Crystal record: ScPd4Ga2Al (R-3m)

The starting structure is a calculated one from the Alexandria database (agm004801610).

Method
r2SCAN: meta-GGA DFT, gave the structure
PBEsol: plane-wave DFT, relaxed for itself
PET-OMat-S: machine-learned potential, relaxed for itself
HSE12: hybrid DFT, at the r2SCAN geometry

Computing times, on virtual CPUs of a shared Intel Xeon server
Method | k-points | One run
r2SCAN | 11×11×11 | 2.5 min on 2 CPUs
PBEsol | 11×11×11 | 2.4 min on 1 CPU
r2SCAN (second run) | 11×11×11 | 2.2 min on 1 CPU
HSE06 | 10×10×10 | 72 s on 16 CPUs
HSE12 | 10×10×10 | 1.9 min on 16 CPUs
PET-OMat-S | n/a | under 1 s on 1 CPU
One run is the wall time to compute the 8-atom cell from scratch, at fixed geometry with those k-points, plus any analysis of its bands, orbitals and charges, which differs between methods.

HSE12 tends to make a metal's bands too wide and its moments too large, so a GGA is often nearer to measurement. HSE12 is a refit of the screened hybrid HSE06, with more exact exchange. The density of states is a broadened average over interpolated bands, and can be 20% or more from the value at the Fermi level itself.

Structure
Trigonal, R-3m (No. 166, hexagonal axes), with a = 4.404 Å, c = 21.680 Å
Al 3b (0, 0, 1/2)
Sc 3a (0, 0, 0)
Ga 6c (0, 0, 0.2530)
Pd 6c (0, 0, 0.1295), 6c (0, 0, 0.3842)

Properties
Property | Method and value
Formation energy (eV/atom) | r2SCAN gives −0.816, PBEsol gives −0.822, PET-OMat-S gives −0.791
Volume per atom (Å³) | r2SCAN gives 15.17, PBEsol gives 14.93, PET-OMat-S gives 15.57
Bulk modulus (GPa) | PBEsol gives 151, PET-OMat-S gives 129
Density of states at E_F (states/eV per atom) | r2SCAN gives 0.40, PBEsol gives 0.42, HSE12 gives 0.32
Shear modulus (GPa) | PBEsol gives 39, PET-OMat-S gives 35
Debye temperature from elasticity (K) | PBEsol gives 287, PET-OMat-S gives 273
Highest phonon at Γ (cm⁻¹) | PBEsol gives 316, PET-OMat-S gives 308

It has no band gap in r2SCAN. It has none in HSE06 or HSE12 either.

Stability
At 0 K, PBEsol finds no imaginary vibration at the zone centre, though PET-OMat-S finds a vibration that is very soft or unstable.